Relaxed structures: RhFe

In RhFe, every Fe atom was replaced by Mn or Co. Each began in the structure of RhFe, and the atoms and the lattice relaxed within its symmetry.

RhMn (P4/mmm), spin-polarized, not the ground state, unstable to distortion according to a learned potential, relaxed in LDA (VASP):
{"group": "P4/mmm", "cell": {"a": 2.572, "c": 3.579}, "sites": [["Mn", "1a", 0, 0, 0], ["Rh", "1d", 0.5, 0.5, 0.5]]}
